Relaxed structures: LiSrZnF6

In LiSrZnF6, every Sr atom was replaced by Ca or Ba. Each began in the structure of LiSrZnF6, and the atoms and the lattice relaxed within its symmetry.

LiSrZnF6 (P312), relaxed in vdW-DF-cx (VASP):
{"group": "P312", "cell": {"a": 5.188, "c": 5.234}, "sites": [["F", "6l", 0.3408, 0.0425, 0.7851], ["Li", "1a", 0, 0, 0], ["Sr", "1d", "1/3", "2/3", 0.5], ["Zn", "1e", "2/3", "1/3", 0]]}

LiSrZnF6 (P312), relaxed in mBEEF (VASP):
{"group": "P312", "cell": {"a": 5.172, "c": 5.275}, "sites": [["F", "6l", 0.3378, 0.0429, 0.7874], ["Li", "1a", 0, 0, 0], ["Sr", "1d", "1/3", "2/3", 0.5], ["Zn", "1e", "2/3", "1/3", 0]]}

LiCaZnF6 (P312), relaxed in PBEsol (our DFT code):
{"group": "P312", "cell": {"a": 5.078, "c": 4.916}, "sites": [["Ca", "1d", "1/3", "2/3", 0.5], ["F", "6l", 0.3409, 0.0283, 0.7767], ["Li", "1a", 0, 0, 0], ["Zn", "1e", "2/3", "1/3", 0]]}

LiCaZnF6 (P312), relaxed in vdW-DF-cx (VASP):
{"group": "P312", "cell": {"a": 5.113, "c": 4.942}, "sites": [["Ca", "1d", "1/3", "2/3", 0.5], ["F", "6l", 0.3401, 0.0285, 0.7757], ["Li", "1a", 0, 0, 0], ["Zn", "1e", "2/3", "1/3", 0]]}

LiCaZnF6 (P312), relaxed in mBEEF (VASP):
{"group": "P312", "cell": {"a": 5.13, "c": 4.931}, "sites": [["Ca", "1d", "1/3", "2/3", 0.5], ["F", "6l", 0.3374, 0.0301, 0.7778], ["Li", "1a", 0, 0, 0], ["Zn", "1e", "2/3", "1/3", 0]]}

LiCaZnF6 (P312), relaxed in HSE06 (our DFT code):
{"group": "P312", "cell": {"a": 5.111, "c": 4.952}, "sites": [["Ca", "1d", "1/3", "2/3", 0.5], ["F", "6l", 0.3411, 0.0285, 0.7781], ["Li", "1a", 0, 0, 0], ["Zn", "1e", "2/3", "1/3", 0]]}

LiBaZnF6 (P312), relaxed in PBEsol (our DFT code):
{"group": "P312", "cell": {"a": 5.23, "c": 5.496}, "sites": [["Ba", "1d", "1/3", "2/3", 0.5], ["F", "6l", 0.3427, 0.054, 0.7953], ["Li", "1a", 0, 0, 0], ["Zn", "1e", "2/3", "1/3", 0]]}

LiBaZnF6 (P312), relaxed in vdW-DF-cx (VASP):
{"group": "P312", "cell": {"a": 5.266, "c": 5.506}, "sites": [["Ba", "1d", "1/3", "2/3", 0.5], ["F", "6l", 0.3417, 0.0549, 0.7935], ["Li", "1a", 0, 0, 0], ["Zn", "1e", "2/3", "1/3", 0]]}

LiBaZnF6 (P312), relaxed in mBEEF (VASP):
{"group": "P312", "cell": {"a": 5.256, "c": 5.538}, "sites": [["Ba", "1d", "1/3", "2/3", 0.5], ["F", "6l", 0.3384, 0.0564, 0.7954], ["Li", "1a", 0, 0, 0], ["Zn", "1e", "2/3", "1/3", 0]]}

LiBaZnF6 (P312), relaxed in HSE06 (our DFT code):
{"group": "P312", "cell": {"a": 5.27, "c": 5.543}, "sites": [["Ba", "1d", "1/3", "2/3", 0.5], ["F", "6l", 0.3431, 0.0546, 0.7969], ["Li", "1a", 0, 0, 0], ["Zn", "1e", "2/3", "1/3", 0]]}

LiCaZnF6 (P312), held on the lattice of LiSrZnF6, relaxed in r2SCAN (our DFT code):
{"group": "P312", "cell": {"a": 5.133, "c": 5.235}, "sites": [["Ca", "1d", "1/3", "2/3", 0.5], ["F", "6l", 0.3469, 0.0274, 0.785], ["Li", "1a", 0, 0, 0], ["Zn", "1e", "2/3", "1/3", 0]]}

LiCaZnF6 (P312), held on the lattice of LiSrZnF6, relaxed in PBEsol (our DFT code):
{"group": "P312", "cell": {"a": 5.148, "c": 5.209}, "sites": [["Ca", "1d", "1/3", "2/3", 0.5], ["F", "6l", 0.347, 0.0262, 0.7835], ["Li", "1a", 0, 0, 0], ["Zn", "1e", "2/3", "1/3", 0]]}

LiCaZnF6 (P312), held on the lattice of LiSrZnF6, relaxed in vdW-DF-cx (VASP):
{"group": "P312", "cell": {"a": 5.188, "c": 5.234}, "sites": [["Ca", "1d", "1/3", "2/3", 0.5], ["F", "6l", 0.346, 0.0269, 0.7824], ["Li", "1a", 0, 0, 0], ["Zn", "1e", "2/3", "1/3", 0]]}

LiCaZnF6 (P312), held on the lattice of LiSrZnF6, relaxed in mBEEF (VASP):
{"group": "P312", "cell": {"a": 5.172, "c": 5.275}, "sites": [["Ca", "1d", "1/3", "2/3", 0.5], ["F", "6l", 0.3424, 0.0278, 0.7849], ["Li", "1a", 0, 0, 0], ["Zn", "1e", "2/3", "1/3", 0]]}

LiCaZnF6 (P312), held on the lattice of LiSrZnF6, relaxed in HSE06 (our DFT code):
{"group": "P312", "cell": {"a": 5.183, "c": 5.246}, "sites": [["Ca", "1d", "1/3", "2/3", 0.5], ["F", "6l", 0.3469, 0.0271, 0.7845], ["Li", "1a", 0, 0, 0], ["Zn", "1e", "2/3", "1/3", 0]]}
